Relaxed structures: ZrMo3Te8

In ZrMo3Te8, one Te atom in 16 (site 3 of 8) was replaced by P, Br or Bi. All runs used one cell of 24 atoms, in which the atoms and the lattice relaxed.

ZrMo3Te8 (Pm), relaxed in r2SCAN+D3(BJ) (our DFT code):
{"group": "Pm", "cell": {"a": 6.556, "b": 3.53, "c": 13.509, "beta": 93.62}, "sites": [["Mo", "1a", 0.3213, 0, 0.5026], ["Mo", "1a", 0.8077, 0, 0.9943], ["Mo", "1b", 0.1697, 0.5, 0.0085], ["Te", "1a", 0.0848, 0, 0.151], ["Te", "1a", 0.4031, 0, 0.8987], ["Te", "1a", 0.5571, 0, 0.3412], ["Te", "1a", 0.9689, 0, 0.6146], ["Te", "1b", 0.0813, 0.5, 0.3897], ["Te", "1b", 0.4355, 0.5, 0.6507], ["Te", "1b", 0.5736, 0.5, 0.1023], ["Te", "1b", 0.8939, 0.5, 0.8517], ["Zr", "1b", 0.7032, 0.5, 0.4947]]}

ZrMo3Te8 (Pm), relaxed in LDA (CP2K):
{"group": "Pm", "cell": {"a": 6.495, "b": 3.499, "c": 13.323, "beta": 93.24}, "sites": [["Mo", "1a", 0.3221, 0, 0.5039], ["Mo", "1a", 0.8097, 0, 0.9933], ["Mo", "1b", 0.1707, 0.5, 0.0083], ["Te", "1a", 0.084, 0, 0.1535], ["Te", "1a", 0.4061, 0, 0.8971], ["Te", "1a", 0.5567, 0, 0.3393], ["Te", "1a", 0.9653, 0, 0.614], ["Te", "1b", 0.0793, 0.5, 0.3905], ["Te", "1b", 0.4353, 0.5, 0.6545], ["Te", "1b", 0.574, 0.5, 0.103], ["Te", "1b", 0.8982, 0.5, 0.8481], ["Zr", "1b", 0.6987, 0.5, 0.4945]]}

P substituting for Te (site 3 of 8) in ZrMo3Te8 (Pm), 1 in 16, relaxed in r2SCAN+D3(BJ) (our DFT code):
24
Lattice="0 -6.9754 0 6.5504 -3.4877 0.0363 -0.9178 3.4877 13.6219" pbc="T T T"
Mo 1.273 -6.975 0.146
Mo 1.246 -3.488 0.106
P 3.7 -6.975 0.747
Te 3.804 -3.488 1.446
Te 0.512 -5.223 2.044
Te 0.512 -1.752 2.044
Te 3.403 -5.246 4.789
Te 3.403 -1.729 4.789
Te -0.122 -3.488 5.278
Te -0.116 0 5.261
Mo 4.019 -6.975 6.832
Mo 4.013 -3.488 6.801
Zr 1.517 -5.233 6.906
Zr 1.517 -1.742 6.906
Te 5.49 -5.228 8.358
Te 5.49 -1.748 8.358
Te 2.347 -3.488 8.996
Te 2.336 0 9.012
Te 5.258 -3.488 11.596
Te 5.174 -6.975 11.751
Te 1.948 -5.242 12.276
Te 1.948 -1.733 12.276
Mo 4.46 -5.112 13.591
Mo 4.46 -1.863 13.591

P substituting for Te (site 3 of 8) in ZrMo3Te8 (Pm), 1 in 16, relaxed in rVV10 (our DFT code):
24
Lattice="0 -7.1011 0 6.6428 -3.5505 0.0448 -0.914 3.5505 13.785" pbc="T T T"
Mo 1.267 -3.551 0.118
Mo 1.299 -7.101 0.164
P 3.761 -7.101 0.793
Te 3.875 -3.551 1.478
Te 0.528 -5.317 2.093
Te 0.528 -1.785 2.093
Te 3.449 -5.34 4.823
Te 3.449 -1.761 4.823
Te -0.112 -3.551 5.335
Te -0.105 0 5.318
Mo 4.069 -7.101 6.906
Mo 4.063 -3.551 6.874
Zr 1.55 -5.326 6.984
Zr 1.55 -1.775 6.984
Te 5.568 -5.323 8.459
Te 5.568 -1.778 8.459
Te 2.373 -3.551 9.109
Te 2.362 0 9.123
Te 5.364 -3.551 11.729
Te 5.26 -7.101 11.917
Te 1.994 -5.335 12.415
Te 1.994 -1.766 12.415
Mo 4.546 -5.176 13.773
Mo 4.546 -1.925 13.773

P substituting for Te (site 3 of 8) in ZrMo3Te8 (Pm), 1 in 16, relaxed in LDA (CP2K):
24
Lattice="0 -6.9318 0 6.4866 -3.4659 0.055 -0.8687 3.4659 13.391" pbc="T T T"
Mo 1.213 -3.466 0.114
Mo 1.249 -6.932 0.161
P 3.646 -6.932 0.797
Te 3.751 -3.466 1.438
Te 0.485 -5.19 2.06
Te 0.485 -1.742 2.06
Te 3.394 -5.214 4.665
Te 3.394 -1.718 4.665
Te -0.077 -3.466 5.201
Te -0.071 0 5.183
Mo 4.002 -6.932 6.714
Mo 3.997 -3.466 6.682
Zr 1.56 -5.199 6.799
Zr 1.56 -1.733 6.799
Te 5.482 -5.195 8.224
Te 5.482 -1.737 8.224
Te 2.357 -3.466 8.882
Te 2.346 0 8.894
Te 5.238 -3.466 11.371
Te 5.146 -6.932 11.552
Te 1.953 -5.209 12.051
Te 1.953 -1.723 12.051
Mo 4.436 -5.058 13.384
Mo 4.436 -1.873 13.384

Br substituting for Te (site 3 of 8) in ZrMo3Te8 (Pm), 1 in 16, relaxed in r2SCAN+D3(BJ) (our DFT code):
24
Lattice="0 -7.2101 0 6.3035 -3.605 -0.2349 -1.4317 3.605 14.2194" pbc="T T T"
Mo 1.234 -7.21 0.001
Mo 1.134 -3.605 0.105
Br 3.792 -7.21 1.126
Te 3.708 -3.605 1.405
Te 0.638 -5.449 1.987
Te 0.638 -1.761 1.987
Te 2.929 -5.41 5.147
Te 2.929 -1.8 5.147
Te -0.368 -3.605 5.202
Te -0.371 0 5.215
Mo 3.942 -3.605 6.949
Mo 3.957 -7.21 6.96
Zr 0.838 -5.407 7.051
Zr 0.838 -1.804 7.051
Te 5.036 -5.4 8.71
Te 5.036 -1.81 8.71
Te 1.979 -3.605 8.942
Te 1.986 0 8.937
Te 4.408 -7.21 11.928
Te 4.224 -3.605 12.128
Te 1.225 -1.72 12.624
Te 1.225 1.72 12.624
Mo 3.752 -5.61 13.938
Mo 3.752 -1.6 13.938

Br substituting for Te (site 3 of 8) in ZrMo3Te8 (Pm), 1 in 16, relaxed in rVV10 (our DFT code):
24
Lattice="0 -7.2028 0 6.5507 -3.6014 -0.0782 -1.1449 3.6014 13.9429" pbc="T T T"
Mo 1.264 -7.203 0.033
Mo 1.198 -3.601 0.098
Br 3.921 -7.203 1.248
Te 3.819 -3.601 1.455
Te 0.593 -5.43 2.034
Te 0.593 -1.773 2.034
Te 3.297 -5.406 4.902
Te 3.297 -1.796 4.902
Te -0.227 -3.601 5.27
Te -0.239 0 5.288
Mo 3.957 -7.203 6.942
Mo 3.93 -3.601 6.921
Zr 1.327 -5.405 6.996
Zr 1.327 -1.798 6.996
Te 5.375 -5.391 8.522
Te 5.375 -1.812 8.522
Te 2.161 -3.601 9.084
Te 2.17 0 9.083
Te 4.998 -7.203 11.741
Te 4.84 -3.601 11.916
Te 1.675 -5.456 12.421
Te 1.675 -1.747 12.421
Mo 4.274 -5.582 13.774
Mo 4.274 -1.621 13.774

Br substituting for Te (site 3 of 8) in ZrMo3Te8 (Pm), 1 in 16, relaxed in LDA (CP2K):
24
Lattice="0 -7.1292 0 6.2359 -3.5646 -0.2199 -1.391 3.5646 13.9956" pbc="T T T"
Mo 1.226 -7.129 0.003
Mo 1.123 -3.565 0.103
Br 3.756 -7.129 1.087
Te 3.665 -3.565 1.404
Te 0.63 -5.386 1.997
Te 0.63 -1.743 1.997
Te 2.905 -5.349 5.044
Te 2.905 -1.78 5.044
Te -0.349 -3.565 5.112
Te -0.355 0 5.126
Mo 3.911 -7.129 6.87
Mo 3.892 -3.565 6.858
Zr 0.85 -5.346 6.951
Zr 0.85 -1.783 6.951
Te 4.998 -5.338 8.609
Te 4.998 -1.791 8.609
Te 1.957 -3.565 8.846
Te 1.966 0 8.841
Te 4.393 -7.129 11.7
Te 4.216 -3.565 11.895
Te 1.244 -1.705 12.411
Te 1.244 1.705 12.411
Mo 3.742 -5.54 13.72
Mo 3.742 -1.589 13.72

Bi substituting for Te (site 3 of 8) in ZrMo3Te8 (Pm), 1 in 16, relaxed in r2SCAN+D3(BJ) (our DFT code):
24
Lattice="0 -7.0382 0 6.6293 -3.5191 0.1115 -0.7813 3.5191 13.427" pbc="T T T"
Mo 1.238 -7.038 0.094
Mo 1.29 -3.519 0.098
Te 3.879 -3.519 1.443
Bi 3.813 -7.038 1.492
Te 0.568 -5.278 2.007
Te 0.568 -1.76 2.007
Te 3.461 -5.292 4.716
Te 3.461 -1.746 4.716
Te -0.099 -3.519 5.193
Te -0.096 0 5.19
Mo 4.074 -7.038 6.727
Mo 4.08 -3.519 6.717
Zr 1.562 -5.279 6.812
Zr 1.562 -1.76 6.812
Te 5.56 -5.278 8.257
Te 5.56 -1.76 8.257
Te 2.389 -3.519 8.893
Te 2.387 0 8.901
Te 5.463 -7.038 11.47
Te 5.478 -3.519 11.504
Te 2.198 -5.252 12.181
Te 2.198 -1.786 12.181
Mo 4.79 -5.299 13.398
Mo 4.79 -1.74 13.398

Bi substituting for Te (site 3 of 8) in ZrMo3Te8 (Pm), 1 in 16, relaxed in rVV10 (our DFT code):
24
Lattice="0 -7.1466 0 6.7205 -3.5733 0.1148 -0.7893 3.5733 13.6604" pbc="T T T"
Mo 1.252 -7.147 0.095
Mo 1.304 -3.573 0.1
Bi 3.872 -7.147 1.534
Te 3.938 -3.573 1.479
Te 0.581 -5.359 2.046
Te 0.581 -1.787 2.046
Te 3.505 -5.371 4.796
Te 3.505 -1.775 4.796
Te -0.091 -3.573 5.281
Te -0.088 0 5.278
Mo 4.123 -7.147 6.845
Mo 4.13 -3.573 6.837
Zr 1.586 -5.36 6.933
Zr 1.586 -1.786 6.933
Te 5.636 -5.36 8.408
Te 5.636 -1.787 8.408
Te 2.413 -3.573 9.05
Te 2.41 0 9.058
Te 5.543 -7.147 11.663
Te 5.558 -3.573 11.698
Te 2.23 -5.334 12.38
Te 2.23 -1.813 12.38
Mo 4.867 -5.38 13.629
Mo 4.867 -1.767 13.629

Bi substituting for Te (site 3 of 8) in ZrMo3Te8 (Pm), 1 in 16, relaxed in LDA (CP2K):
24
Lattice="0 -6.9776 0 6.5505 -3.4888 0.1198 -0.7526 3.4888 13.2739" pbc="T T T"
Mo 1.208 -6.978 0.102
Mo 1.254 -3.489 0.105
Te 3.809 -3.489 1.446
Bi 3.758 -6.978 1.497
Te 0.54 -5.232 2.024
Te 0.54 -1.746 2.024
Te 3.44 -5.245 4.637
Te 3.44 -1.733 4.637
Te -0.064 -3.489 5.137
Te -0.061 0 5.131
Mo 4.048 -3.489 6.644
Mo 4.041 -6.978 6.652
Zr 1.58 -5.234 6.742
Zr 1.58 -1.744 6.742
Te 5.528 -5.233 8.178
Te 5.528 -1.745 8.178
Te 2.378 -3.489 8.819
Te 2.377 0 8.827
Te 5.407 -6.978 11.315
Te 5.417 -3.489 11.349
Te 2.177 -5.212 12.018
Te 2.177 -1.766 12.018
Mo 4.736 -5.251 13.252
Mo 4.736 -1.726 13.252
